Computed properties of W2ReS4Te2 (P3m1)

W2ReS4Te2 was built from W2MoS4Te2 (P3m1) by replacing Mo by Re.

Method
Structure relaxed by rev-vdW-DF2 in the program VASP.

Computing times, on virtual CPUs of a shared Intel Xeon server
Method | k-points | One run
rev-vdW-DF2 (VASP) | 12×12×2 | not given
r2SCAN+D3(BJ) (GPAW) | 12×12×2 | 3.5 min on 6 CPUs
One run is the wall time to compute the 9-atom cell from scratch, at fixed geometry with those k-points, plus any analysis of its bands, orbitals and charges, which differs between methods.

A machine-learned potential finds that this structure, once disturbed, distorts and gains at least 21 meV per atom. The formation energy's elemental references include the S8 molecule. The density of states is a broadened average over interpolated bands, and can be 20% or more from the value at the Fermi level itself.

Properties
Formation energy (eV/atom): rev-vdW-DF2 gives −0.518
Volume per atom (Å³): rev-vdW-DF2 gives 20.32
Density of states at E_F (states/eV per atom): rev-vdW-DF2 gives 0.25

It has no band gap in rev-vdW-DF2.

Structure
{"space_group": "P3m1 (No. 156)", "abc_angstrom": [3.233, 3.233, 20.199], "angles": [90, 90, 120], "sites": [["S", "1a", 0, 0, 0.23], ["S", "1a", 0, 0, 0.3842], ["S", "1b", 0.3333, 0.6667, 0.0795], ["S", "1b", 0.3333, 0.6667, 0.9254], ["Re", "1a", 0, 0, 0.6423], ["Te", "1b", 0.3333, 0.6667, 0.5446], ["Te", "1b", 0.3333, 0.6667, 0.7404], ["W", "1a", 0, 0, 0.0025], ["W", "1b", 0.3333, 0.6667, 0.3071]]}